Relaxed structures: MnNbSi2

A uniaxial stress strained MnNbSi2 along [010]. Positive strain is tensile. The atoms and the rest of the lattice relaxed, so that the only stress is the imposed one.

MnNbSi2 (P21), -0.8% uniaxial strain along [010], spin-polarized, relaxed in PBEsol:
{"group": "P2_1", "cell": {"a": 4.764, "b": 4.767, "c": 4.782, "beta": 91.87}, "sites": [["Mn", "2a", 0.1435, 0.6368, 0.8832], ["Nb", "2a", 0.3596, 0.3667, 0.3928], ["Si", "2a", 0.1458, 0.8514, 0.379], ["Si", "2a", 0.3185, 0.1451, 0.9078]]}

MnNbSi2 (P21), +0.8% uniaxial strain along [010], spin-polarized, relaxed in PBEsol:
{"group": "P2_1", "cell": {"a": 4.738, "b": 4.844, "c": 4.763, "beta": 91.91}, "sites": [["Mn", "2a", 0.1453, 0.1361, 0.8814], ["Nb", "2a", 0.3564, 0.8676, 0.391], ["Si", "2a", 0.1497, 0.3523, 0.3767], ["Si", "2a", 0.3172, 0.6441, 0.9061]]}

MnNbSi2 (P21), +1.6% uniaxial strain along [010], spin-polarized, relaxed in PBEsol:
{"group": "P2_1", "cell": {"a": 4.725, "b": 4.883, "c": 4.755, "beta": 91.91}, "sites": [["Mn", "2a", 0.1463, 0.1358, 0.8804], ["Nb", "2a", 0.3548, 0.8679, 0.3899], ["Si", "2a", 0.1515, 0.3525, 0.3755], ["Si", "2a", 0.3165, 0.6438, 0.9051]]}

MnNbSi2 (P21), +1.6% uniaxial strain along [010], other dimensions held, spin-polarized, relaxed in PBEsol:
{"group": "P2_1", "cell": {"a": 4.751, "b": 4.883, "c": 4.772, "beta": 91.89}, "sites": [["Mn", "2a", 0.1452, 0.1356, 0.8805], ["Nb", "2a", 0.3559, 0.8678, 0.39], ["Si", "2a", 0.1505, 0.3522, 0.3772], ["Si", "2a", 0.3168, 0.6443, 0.9053]]}
